Relaxed structures: SnGe3Si2N8

One point defect at a time was put into SnGe3Si2N8: N vacancy (site 1 of 8); N vacancy (site 4 of 8); Si vacancy (site 2 of 2). The perfect cell has 28 atoms. Its lattice was held, and the atoms relaxed.

SnGe3Si2N8 (Pm), relaxed in r2SCAN (VASP):
{"group": "Pm", "cell": {"a": 7.936, "b": 3.076, "c": 8.065, "beta": 119.21}, "sites": [["Ge", "1a", 0.234, 0, 0.4077], ["Ge", "1b", 0.7641, 0.5, 0.5773], ["Ge", "1b", 0.8342, 0.5, 0.2462], ["N", "1a", 0.313, 0, 0.666], ["N", "1a", 0.3271, 0, 0.0267], ["N", "1a", 0.6823, 0, 0.6346], ["N", "1a", 0.9751, 0, 0.3304], ["N", "1b", 0.0359, 0.5, 0.7132], ["N", "1b", 0.2949, 0.5, 0.3169], ["N", "1b", 0.6474, 0.5, 0.3147], ["N", "1b", 0.7277, 0.5, 0.9938], ["Si", "1a", 0.1675, 0, 0.773], ["Si", "1b", 0.3983, 0.5, 0.1665], ["Sn", "1a", 0.5987, 0, 0.833]]}

SnGe3Si2N8 (Pm), relaxed in PBE (VASP):
{"group": "Pm", "cell": {"a": 7.993, "b": 3.1, "c": 8.129, "beta": 119.22}, "sites": [["Ge", "1a", 0.2348, 0, 0.408], ["Ge", "1b", 0.763, 0.5, 0.5772], ["Ge", "1b", 0.8345, 0.5, 0.2465], ["N", "1a", 0.3133, 0, 0.6667], ["N", "1a", 0.3269, 0, 0.0262], ["N", "1a", 0.679, 0, 0.6327], ["N", "1a", 0.9756, 0, 0.3327], ["N", "1b", 0.0354, 0.5, 0.7137], ["N", "1b", 0.2937, 0.5, 0.3153], ["N", "1b", 0.6468, 0.5, 0.3141], ["N", "1b", 0.733, 0.5, 0.994], ["Si", "1a", 0.1669, 0, 0.7727], ["Si", "1b", 0.3978, 0.5, 0.1659], ["Sn", "1a", 0.5993, 0, 0.8344]]}

A neutral N vacancy (site 1 of 8) in SnGe3Si2N8 (Pm), 28-atom cell, spin-polarized, relaxed in r2SCAN (VASP):
27
Lattice="0 -6.1528 0 8.0961 0 -0.0747 3.9835 3.0764 6.8634" pbc="T T T"
N 5.515 -3.076 0.212
N 5.531 0 0.343
Ge 5.501 -4.576 1.236
Ge 5.501 -1.577 1.236
Si 2.365 -4.603 1.622
Si 2.365 -1.55 1.622
N 1.508 0 1.949
N 1.485 -3.076 2.093
N 7.148 -4.609 2.212
N 7.148 -1.543 2.212
N 3.972 -4.609 2.276
N 3.972 -1.544 2.276
Si 7.963 0 2.456
Si 7.93 -3.076 2.707
Ge 4.248 -1.499 4.084
Ge 4.248 1.499 4.084
N 7.947 -3.076 4.466
N 5.235 0 4.518
N 5.039 -3.076 4.628
N 10.667 -1.419 4.65
N 10.667 1.419 4.65
Sn 9.248 0 4.926
Sn 9.843 -3.076 5.245
Ge 6.531 -3.076 5.695
Ge 6.617 0 5.751
N 6.473 -1.553 6.752
N 6.473 1.553 6.752

A neutral N vacancy (site 1 of 8) in SnGe3Si2N8 (Pm), 28-atom cell, spin-polarized, relaxed in PBE (VASP) (doubtful):
27
Lattice="0 -6.2009 0 8.1559 0 -0.0782 4.0105 3.1004 6.9139" pbc="T T T"
N 5.556 -3.1 0.201
N 5.578 0 0.343
Ge 5.537 -4.609 1.237
Ge 5.537 -1.592 1.237
Si 2.379 -4.638 1.638
Si 2.379 -1.563 1.638
N 1.511 0 1.961
N 1.492 -3.1 2.108
N 7.199 -4.645 2.229
N 7.199 -1.556 2.229
N 3.997 -4.645 2.291
N 3.997 -1.556 2.291
Si 8.014 0 2.472
Si 7.988 -3.1 2.729
Ge 4.282 -1.513 4.113
Ge 4.282 1.513 4.113
N 8.007 -3.1 4.5
N 5.274 0 4.549
N 5.081 -3.1 4.659
N 10.752 -1.43 4.688
N 10.752 1.43 4.688
Sn 9.316 0 4.934
Sn 9.921 -3.1 5.28
Ge 6.579 -3.1 5.741
Ge 6.663 0 5.798
N 6.512 -1.568 6.808
N 6.512 1.568 6.808

A neutral N vacancy (site 4 of 8) in SnGe3Si2N8 (Pm), 28-atom cell, spin-polarized, relaxed in r2SCAN (VASP):
27
Lattice="0 -6.1528 0 8.0961 0 -0.0747 3.9835 3.0764 6.8634" pbc="T T T"
N 5.464 -3.116 0.202
N 5.464 0.04 0.202
Ge 5.503 -1.538 1.112
Ge 5.418 -4.615 1.219
Si 2.284 -4.615 1.565
N 1.425 -3.086 2.147
N 7.048 -1.538 2.145
N 1.425 0.01 2.147
N 7.048 -4.615 2.151
N 4.004 -1.538 2.171
N 3.895 -4.615 2.256
Si 2.301 -1.538 2.391
Si 7.804 -3.083 2.663
Si 7.804 0.006 2.663
Ge 4.5 -1.538 3.961
Ge 4.331 1.538 4.03
N 2.598 -1.538 4.224
N 7.908 -3.038 4.374
N 7.908 -0.038 4.374
N 5.185 -3.087 4.518
N 5.185 0.01 4.518
N 10.939 1.538 4.953
Sn 9.741 -3.076 5.086
Sn 9.741 -0.001 5.086
Ge 6.599 -3.202 5.776
Ge 6.599 0.126 5.776
N 6.443 -1.538 6.713

A neutral N vacancy (site 4 of 8) in SnGe3Si2N8 (Pm), 28-atom cell, spin-polarized, relaxed in PBE (VASP):
27
Lattice="0 -6.2009 0 8.1559 0 -0.0782 4.0105 3.1004 6.9139" pbc="T T T"
N 5.475 -3.14 0.194
N 5.475 0.039 0.194
Ge 5.539 -1.55 1.114
Ge 5.451 -4.651 1.221
Si 2.299 -4.651 1.579
N 7.102 -4.651 2.152
N 1.434 -3.11 2.16
N 4.032 -1.55 2.19
N 7.1 -1.55 2.152
N 1.434 0.009 2.16
N 3.919 -4.651 2.276
Si 2.317 -1.55 2.412
Si 7.861 -3.107 2.675
Si 7.861 0.006 2.675
Ge 4.542 -1.55 3.991
Ge 4.363 1.55 4.062
N 2.62 -1.55 4.254
N 7.967 -3.062 4.399
N 7.967 -0.038 4.399
N 5.229 -3.112 4.551
N 5.229 0.012 4.551
N 11.04 1.55 5.031
Sn 9.814 -3.104 5.114
Sn 9.814 0.004 5.114
Ge 6.654 -3.231 5.826
Ge 6.654 0.13 5.826
N 6.482 -1.55 6.767
